Relaxed structures: La5IrGa2

Films of La5IrGa2 with (100) faces were cut to different thicknesses. Each has the bulk's composition, and bare surfaces. Indices refer to the conventional cell of the ordered crystal (Pbam). The in-plane lattice was held at the bulk's, and all atoms relaxed.

The (100) surface of La5IrGa2 (Pbam), 7.9 Å film, relaxed in r2SCAN:
16
Lattice="12.2821 0 0 0 4.7818 0 0 0 19.9401" pbc="T T F"
La 7.231 2.391 6.591
La 3.678 0 6.877
La 12.232 0 7.399
Ga 10.115 2.391 7.626
Ir 6.124 0 8.049
Ga 2.041 2.391 8.232
La 8.598 0 9.336
La 5.251 2.391 9.585
La 11.392 2.391 10.355
La 2.457 0 10.604
Ga 8.182 2.391 11.708
Ir 12.265 0 11.891
Ga 3.974 2.391 12.314
La 6.091 0 12.542
La 9.819 0 13.063
La 1.09 2.391 13.349

The (100) surface of La5IrGa2 (Pbam), 7.9 Å film, relaxed in PBEsol:
16
Lattice="12.0517 0 0 0 4.7323 0 0 0 19.9401" pbc="T T F"
La 7.037 2.366 6.673
La 3.541 0 6.93
La 0.021 0 7.513
Ga 9.949 2.366 7.63
Ir 5.995 0 8.109
Ga 1.993 2.366 8.339
La 8.5 0 9.34
La 5.144 2.366 9.586
La 11.17 2.366 10.354
La 2.474 0 10.6
Ga 8.019 2.366 11.601
Ir 12.021 0 11.831
Ga 3.923 2.366 12.31
La 6.047 0 12.427
La 9.567 0 13.01
La 1.011 2.366 13.267

The (100) surface of La5IrGa2 (Pbam), 11.9 Å film, relaxed in r2SCAN:
24
Lattice="12.2821 0 0 0 4.7818 0 0 0 23.9006" pbc="T T F"
La 7.341 2.391 6.486
La 3.748 0 6.898
La 0.046 0 7.388
Ga 10.241 2.391 7.541
Ir 6.209 0 7.949
Ga 2.094 2.391 8.298
La 8.714 0 9.151
La 5.364 2.391 9.49
La 11.389 2.391 10.387
La 2.455 0 10.657
Ga 8.284 2.391 11.452
Ir 0 0 11.95
La 6.141 0 11.95
Ga 3.998 2.391 12.448
La 9.828 0 13.244
La 0.893 2.391 13.514
La 6.918 2.391 14.411
La 3.568 0 14.75
Ga 10.188 2.391 15.602
Ir 6.073 0 15.951
Ga 2.041 2.391 16.36
La 12.236 0 16.513
La 8.534 0 17.003
La 4.941 2.391 17.414

The (100) surface of La5IrGa2 (Pbam), 11.9 Å film, relaxed in PBEsol:
24
Lattice="12.0517 0 0 0 4.7323 0 0 0 23.9006" pbc="T T F"
La 7.137 2.366 6.644
La 3.606 0 6.994
La 0.089 0 7.532
Ga 10.055 2.366 7.607
Ir 6.069 0 8.089
Ga 2.028 2.366 8.423
La 8.605 0 9.228
La 5.235 2.366 9.568
La 11.208 2.366 10.426
La 2.456 0 10.691
Ga 8.123 2.366 11.422
Ir 0 0 11.95
La 6.026 0 11.95
Ga 3.928 2.366 12.479
La 9.595 0 13.21
La 0.844 2.366 13.475
La 6.817 2.366 14.332
La 3.447 0 14.673
Ga 10.024 2.366 15.478
Ir 5.983 0 15.811
Ga 1.996 2.366 16.293
La 11.963 0 16.369
La 8.446 0 16.906
La 4.915 2.366 17.257

The (100) surface of La5IrGa2 (Pbam), 15.8 Å film, relaxed in r2SCAN:
32
Lattice="12.2821 0 0 0 4.7818 0 0 0 27.8611" pbc="T T F"
La 7.284 2.391 6.427
La 3.701 0 6.845
La 0.004 0 7.383
Ga 10.186 2.391 7.492
Ir 6.157 0 7.891
Ga 2.063 2.391 8.27
La 8.649 0 9.086
La 5.308 2.391 9.439
La 11.34 2.391 10.323
La 2.44 0 10.616
Ga 8.181 2.391 11.4
La 6.053 0 11.914
Ir 12.256 0 11.867
Ga 3.996 2.391 12.471
La 9.75 0 13.096
La 0.888 2.391 13.389
La 7.029 2.391 14.472
La 3.609 0 14.765
Ga 10.137 2.391 15.39
La 12.194 0 15.947
Ir 6.115 0 15.994
Ga 2.04 2.391 16.461
La 8.581 0 17.245
La 5.199 2.391 17.538
La 11.449 2.391 18.422
La 2.508 0 18.775
Ga 8.204 2.391 19.591
Ir 0.016 0 19.97
Ga 4.045 2.391 20.369
La 6.145 0 20.478
La 9.842 0 21.016
La 1.143 2.391 21.434

The (100) surface of La5IrGa2 (Pbam), 15.8 Å film, relaxed in PBEsol:
32
Lattice="12.0517 0 0 0 4.7323 0 0 0 27.8611" pbc="T T F"
La 7.09 2.366 6.643
La 3.563 0 6.995
La 0.053 0 7.591
Ga 10.014 2.366 7.599
Ir 6.022 0 8.084
Ga 2.006 2.366 8.451
La 8.552 0 9.222
La 5.18 2.366 9.569
La 11.143 2.366 10.419
La 2.445 0 10.714
Ga 8.04 2.366 11.425
Ir 12.018 0 11.924
La 5.988 0 11.967
Ga 3.943 2.366 12.536
La 9.525 0 13.133
La 0.832 2.366 13.419
La 6.858 2.366 14.442
La 3.5 0 14.729
Ga 9.969 2.366 15.325
Ir 5.992 0 15.937
La 12.014 0 15.894
Ga 2.014 2.366 16.436
La 8.47 0 17.147
La 5.118 2.366 17.442
La 11.206 2.366 18.292
La 2.527 0 18.639
Ga 8.031 2.366 19.41
Ir 12.048 0 19.777
La 6.079 0 20.27
Ga 3.988 2.366 20.262
La 9.589 0 20.866
La 1.065 2.366 21.218

The (100) surface of La5IrGa2 (Pbam), 19.8 Å film, relaxed in r2SCAN:
40
Lattice="12.2821 0 0 0 4.7818 0 0 0 31.8216" pbc="T T F"
La 7.319 2.391 6.371
La 3.756 0 6.782
La 0.054 0 7.339
Ga 10.219 2.391 7.433
Ir 6.2 0 7.84
Ga 2.12 2.391 8.214
La 8.682 0 9.037
La 5.373 2.391 9.419
La 11.396 2.391 10.243
La 2.509 0 10.542
Ga 8.241 2.391 11.354
Ir 0.03 0 11.775
La 6.137 0 11.993
Ga 4.052 2.391 12.417
La 9.828 0 13.027
La 0.957 2.391 13.297
La 7.115 2.391 14.443
La 3.618 0 14.724
Ga 10.264 2.391 15.359
La 0 0 15.911
Ir 6.141 0 15.911
Ga 2.018 2.391 16.462
La 8.664 0 17.098
La 5.167 2.391 17.379
La 11.325 2.391 18.524
La 2.454 0 18.794
Ga 8.23 2.391 19.405
La 6.145 0 19.828
Ir 12.253 0 20.046
Ga 4.041 2.391 20.468
La 9.774 0 21.28
La 0.886 2.391 21.578
La 6.909 2.391 22.403
La 3.6 0 22.785
Ga 10.163 2.391 23.608
Ir 6.082 0 23.981
Ga 2.064 2.391 24.389
La 12.228 0 24.482
La 8.526 0 25.04
La 4.963 2.391 25.451

The (100) surface of La5IrGa2 (Pbam), 19.8 Å film, relaxed in PBEsol:
40
Lattice="12.0517 0 0 0 4.7323 0 0 0 31.8216" pbc="T T F"
La 7.112 2.366 6.65
La 3.609 0 6.99
La 0.104 0 7.607
Ga 10.041 2.366 7.594
Ir 6.057 0 8.097
Ga 2.064 2.366 8.457
La 8.58 0 9.225
La 5.243 2.366 9.619
La 11.201 2.366 10.395
La 2.526 0 10.695
Ga 8.094 2.366 11.426
Ir 0.029 0 11.878
La 6.082 0 12.163
Ga 4.001 2.366 12.545
La 9.602 0 13.102
La 0.906 2.366 13.377
La 6.957 2.366 14.464
La 3.505 0 14.756
Ga 10.082 2.366 15.347
La 0 0 15.911
Ir 6.026 0 15.911
Ga 1.97 2.366 16.474
La 8.547 0 17.065
La 5.095 2.366 17.357
La 11.146 2.366 18.444
La 2.449 0 18.719
Ga 8.051 2.366 19.277
La 5.97 0 19.658
Ir 12.023 0 19.943
Ga 3.958 2.366 20.395
La 9.526 0 21.127
La 0.851 2.366 21.427
La 6.809 2.366 22.203
La 3.471 0 22.596
Ga 9.987 2.366 23.365
Ir 5.995 0 23.725
La 11.948 0 24.214
Ga 2.011 2.366 24.227
La 8.442 0 24.832
La 4.94 2.366 25.171
